Crystal record: Tl2PbBr2I2 (C2/m)

This crystal was derived from In2SnBr2I2 (C2/m) by replacing Sn by Pb, then replacing In by Tl.

How was it computed?
Our DFT code relaxed the cell in HSE06, with our DFT code's soft PAW datasets, plane waves to 420 eV, Gaussian smearing of 0.02 eV, and energies, forces and stresses corrected to twice the k-points along each axis by r2SCAN's change. A copy was also relaxed with r2SCAN (our DFT code) and the machine-learned potential PET-MAD-S 1.6.

Computing times, on virtual CPUs of a shared Intel Xeon server
Method | k-points | One run
HSE06 (our DFT code) | 4×2×4 | 2.7 min on 2 CPUs
r2SCAN (our DFT code) | 6×3×6 | 2.2 min on 2 CPUs
r2SCANh (our DFT code) | 4×2×4 | 4.3 min on 2 CPUs
PET-MAD-S 1.6 | n/a | under 1 s on 1 CPU
One run is the wall time to compute the 7-atom cell from scratch, at fixed geometry with those k-points, plus any analysis of its bands, orbitals and charges, which differs between methods. Semilocal runs correct the energies, forces and stresses of HSE06 (our DFT code) and r2SCANh (our DFT code) for a coarse k-mesh, and a single run's time leaves them out.

Spin-orbit coupling is left out of the properties listed below, though the crystal holds I, Pb and Tl. The formation energy's elemental references include the Br2 molecule and the I2 molecule. The HSE06 k-mesh is coarse, which can put its gap about 0.05 eV off.

What does the calculation predict?
Band gap (eV): HSE06 gives 2.86, r2SCAN gives 2.44
Formation energy (eV/atom): HSE06 gives −0.894, r2SCAN gives −0.997, PET-MAD-S 1.6 gives −1.012
Volume per atom (Å³): HSE06 gives 40.72, r2SCAN gives 39.33, PET-MAD-S 1.6 gives 39.45
Bulk modulus (GPa): PET-MAD-S 1.6 gives 15
Harmonic-mean electron mass (m_e): r2SCAN gives 0.490
Shear modulus (GPa): PET-MAD-S 1.6 gives 5

In HSE06 the gap is nearly direct. Local-orbital PBEsol in the program SIESTA disagrees on the volume per atom, giving 36.19 Å³.

What is known of its stability?
At 0 K, HSE06 finds no imaginary vibration at the zone centre.

Where are the atoms?
The crystal is monoclinic (C2/m). Its primitive cell in POSCAR format:
Tl2PbBr2I2
1.0
4.4888 0 0
0 8.0928 -0.2081
-2.2444 -3.1182 7.9272
Br Tl Pb I
2 2 1 2
Direct
0.4869 0.246 0.9738
0.5131 0.754 0.0262
0.1399 0.5871 0.2798
0.8601 0.4129 0.7202
0 0 0
0.2027 0.2275 0.4055
0.7973 0.7725 0.5945